Relaxed structures: Cd4Zn4Se7Te

In Cd4Zn4Se7Te, every Cd atom was replaced by Hg or Pb. Each began in the structure of Cd4Zn4Se7Te, and the atoms and the lattice relaxed within its symmetry.

Cd4Zn4Se7Te (P3m1), relaxed in BLYP (SIESTA):
{"group": "P3m1", "cell": {"a": 4.299, "c": 28.431}, "sites": [["Cd", "1a", 0, 0, 0.3669], ["Cd", "1c", "2/3", "1/3", 0.2357], ["Cd", "1c", "2/3", "1/3", 0.5152], ["Cd", "1c", "2/3", "1/3", 0.7603], ["Se", "1a", 0, 0, 0.2004], ["Se", "1a", 0, 0, 0.7245], ["Se", "1a", 0, 0, 0.9706], ["Se", "1c", "2/3", "1/3", 0.0858], ["Se", "1c", "2/3", "1/3", 0.3312], ["Se", "1c", "2/3", "1/3", 0.6099], ["Se", "1c", "2/3", "1/3", 0.8556], ["Te", "1a", 0, 0, 0.4687], ["Zn", "1a", 0, 0, 0.1118], ["Zn", "1a", 0, 0, 0.6363], ["Zn", "1a", 0, 0, 0.8819], ["Zn", "1c", "2/3", "1/3", 0.997]]}

Hg4Zn4Se7Te (P3m1), relaxed in PBEsol (VASP):
{"group": "P3m1", "cell": {"a": 4.176, "c": 27.804}, "sites": [["Hg", "1a", 0, 0, 0.3685], ["Hg", "1c", "2/3", "1/3", 0.236], ["Hg", "1c", "2/3", "1/3", 0.5165], ["Hg", "1c", "2/3", "1/3", 0.7618], ["Se", "1a", 0, 0, 0.1984], ["Se", "1a", 0, 0, 0.7237], ["Se", "1a", 0, 0, 0.9704], ["Se", "1c", "2/3", "1/3", 0.0848], ["Se", "1c", "2/3", "1/3", 0.3306], ["Se", "1c", "2/3", "1/3", 0.6104], ["Se", "1c", "2/3", "1/3", 0.8564], ["Te", "1a", 0, 0, 0.4685], ["Zn", "1a", 0, 0, 0.1105], ["Zn", "1a", 0, 0, 0.636], ["Zn", "1a", 0, 0, 0.8824], ["Zn", "1c", "2/3", "1/3", 0.9968]]}

Hg4Zn4Se7Te (P3m1), relaxed in BLYP (SIESTA):
{"group": "P3m1", "cell": {"a": 4.337, "c": 28.347}, "sites": [["Hg", "1a", 0, 0, 0.3668], ["Hg", "1c", "2/3", "1/3", 0.2352], ["Hg", "1c", "2/3", "1/3", 0.5141], ["Hg", "1c", "2/3", "1/3", 0.7599], ["Se", "1a", 0, 0, 0.2006], ["Se", "1a", 0, 0, 0.7245], ["Se", "1a", 0, 0, 0.9713], ["Se", "1c", "2/3", "1/3", 0.0862], ["Se", "1c", "2/3", "1/3", 0.3312], ["Se", "1c", "2/3", "1/3", 0.6094], ["Se", "1c", "2/3", "1/3", 0.8559], ["Te", "1a", 0, 0, 0.4684], ["Zn", "1a", 0, 0, 0.1118], ["Zn", "1a", 0, 0, 0.6362], ["Zn", "1a", 0, 0, 0.8827], ["Zn", "1c", "2/3", "1/3", 0.9974]]}

Pb4Zn4Se7Te (P3m1), unstable to distortion according to a learned potential, relaxed in PBEsol (VASP):
{"group": "P3m1", "cell": {"a": 4.092, "c": 32.468}, "sites": [["Pb", "1a", 0, 0, 0.3658], ["Pb", "1c", "2/3", "1/3", 0.219], ["Pb", "1c", "2/3", "1/3", 0.5263], ["Pb", "1c", "2/3", "1/3", 0.7736], ["Se", "1a", 0, 0, 0.1714], ["Se", "1a", 0, 0, 0.7257], ["Se", "1a", 0, 0, 0.9747], ["Se", "1c", "2/3", "1/3", 0.0734], ["Se", "1c", "2/3", "1/3", 0.318], ["Se", "1c", "2/3", "1/3", 0.6268], ["Se", "1c", "2/3", "1/3", 0.8749], ["Te", "1a", 0, 0, 0.47], ["Zn", "1a", 0, 0, 0.0931], ["Zn", "1a", 0, 0, 0.6478], ["Zn", "1a", 0, 0, 0.8965], ["Zn", "1c", "2/3", "1/3", 0.9948]]}

Pb4Zn4Se7Te (P3m1), unstable to distortion according to a learned potential, relaxed in BLYP (SIESTA):
{"group": "P3m1", "cell": {"a": 4.294, "c": 33.074}, "sites": [["Pb", "1a", 0, 0, 0.3654], ["Pb", "1c", "2/3", "1/3", 0.2188], ["Pb", "1c", "2/3", "1/3", 0.5263], ["Pb", "1c", "2/3", "1/3", 0.7737], ["Se", "1a", 0, 0, 0.1723], ["Se", "1a", 0, 0, 0.7269], ["Se", "1a", 0, 0, 0.9747], ["Se", "1c", "2/3", "1/3", 0.0733], ["Se", "1c", "2/3", "1/3", 0.3186], ["Se", "1c", "2/3", "1/3", 0.6274], ["Se", "1c", "2/3", "1/3", 0.8752], ["Te", "1a", 0, 0, 0.4709], ["Zn", "1a", 0, 0, 0.0923], ["Zn", "1a", 0, 0, 0.6473], ["Zn", "1a", 0, 0, 0.8952], ["Zn", "1c", "2/3", "1/3", 0.9935]]}

Pb4Zn4Se7Te (P3m1), held on the lattice of Cd4Zn4Se7Te, relaxed in r2SCAN (VASP):
{"group": "P3m1", "cell": {"a": 4.189, "c": 27.854}, "sites": [["Pb", "1a", 0, 0, 0.3667], ["Pb", "1c", "2/3", "1/3", 0.2182], ["Pb", "1c", "2/3", "1/3", 0.5317], ["Pb", "1c", "2/3", "1/3", 0.775], ["Se", "1a", 0, 0, 0.1716], ["Se", "1a", 0, 0, 0.7279], ["Se", "1a", 0, 0, 0.9755], ["Se", "1c", "2/3", "1/3", 0.074], ["Se", "1c", "2/3", "1/3", 0.3196], ["Se", "1c", "2/3", "1/3", 0.6357], ["Se", "1c", "2/3", "1/3", 0.8791], ["Te", "1a", 0, 0, 0.4724], ["Zn", "1a", 0, 0, 0.0856], ["Zn", "1a", 0, 0, 0.6417], ["Zn", "1a", 0, 0, 0.8897], ["Zn", "1c", "2/3", "1/3", 0.9873]]}

Pb4Zn4Se7Te (P3m1), held on the lattice of Cd4Zn4Se7Te, relaxed in PBEsol (VASP):
{"group": "P3m1", "cell": {"a": 4.159, "c": 27.688}, "sites": [["Pb", "1a", 0, 0, 0.3693], ["Pb", "1c", "2/3", "1/3", 0.219], ["Pb", "1c", "2/3", "1/3", 0.5356], ["Pb", "1c", "2/3", "1/3", 0.7736], ["Se", "1a", 0, 0, 0.1713], ["Se", "1a", 0, 0, 0.7252], ["Se", "1a", 0, 0, 0.975], ["Se", "1c", "2/3", "1/3", 0.0735], ["Se", "1c", "2/3", "1/3", 0.321], ["Se", "1c", "2/3", "1/3", 0.6405], ["Se", "1c", "2/3", "1/3", 0.878], ["Te", "1a", 0, 0, 0.475], ["Zn", "1a", 0, 0, 0.0843], ["Zn", "1a", 0, 0, 0.636], ["Zn", "1a", 0, 0, 0.8883], ["Zn", "1c", "2/3", "1/3", 0.9858]]}

Pb4Zn4Se7Te (P3m1), held on the lattice of Cd4Zn4Se7Te, relaxed in BLYP (SIESTA):
{"group": "P3m1", "cell": {"a": 4.299, "c": 28.431}, "sites": [["Pb", "1a", 0, 0, 0.3664], ["Pb", "1c", "2/3", "1/3", 0.2178], ["Pb", "1c", "2/3", "1/3", 0.5311], ["Pb", "1c", "2/3", "1/3", 0.7758], ["Se", "1a", 0, 0, 0.1713], ["Se", "1a", 0, 0, 0.7289], ["Se", "1a", 0, 0, 0.9756], ["Se", "1c", "2/3", "1/3", 0.0734], ["Se", "1c", "2/3", "1/3", 0.3193], ["Se", "1c", "2/3", "1/3", 0.6353], ["Se", "1c", "2/3", "1/3", 0.8798], ["Te", "1a", 0, 0, 0.4723], ["Zn", "1a", 0, 0, 0.0853], ["Zn", "1a", 0, 0, 0.6429], ["Zn", "1a", 0, 0, 0.8897], ["Zn", "1c", "2/3", "1/3", 0.9869]]}
